Relaxed structures: Mg3ZnO4

Hydrostatic pressure was applied to Mg3ZnO4. The atoms and the lattice relaxed at each pressure.

Mg3ZnO4 (P4/mmm), at 5 GPa, relaxed in PBEsol (VASP):
{"group": "P4/mmm", "cell": {"a": 2.963, "c": 8.369}, "sites": [["Mg", "1b", 0, 0, 0.5], ["Mg", "2h", 0.5, 0.5, 0.2494], ["O", "1c", 0.5, 0.5, 0], ["O", "1d", 0.5, 0.5, 0.5], ["O", "2g", 0, 0, 0.2527], ["Zn", "1a", 0, 0, 0]]}

Mg3ZnO4 (P4/mmm), at 10 GPa, relaxed in PBEsol (VASP):
{"group": "P4/mmm", "cell": {"a": 2.938, "c": 8.299}, "sites": [["Mg", "1b", 0, 0, 0.5], ["Mg", "2h", 0.5, 0.5, 0.2495], ["O", "1c", 0.5, 0.5, 0], ["O", "1d", 0.5, 0.5, 0.5], ["O", "2g", 0, 0, 0.2529], ["Zn", "1a", 0, 0, 0]]}

Mg3ZnO4 (P4/mmm), at 20 GPa, relaxed in PBEsol (VASP):
{"group": "P4/mmm", "cell": {"a": 2.895, "c": 8.18}, "sites": [["Mg", "1b", 0, 0, 0.5], ["Mg", "2h", 0.5, 0.5, 0.2497], ["O", "1c", 0.5, 0.5, 0], ["O", "1d", 0.5, 0.5, 0.5], ["O", "2g", 0, 0, 0.2532], ["Zn", "1a", 0, 0, 0]]}
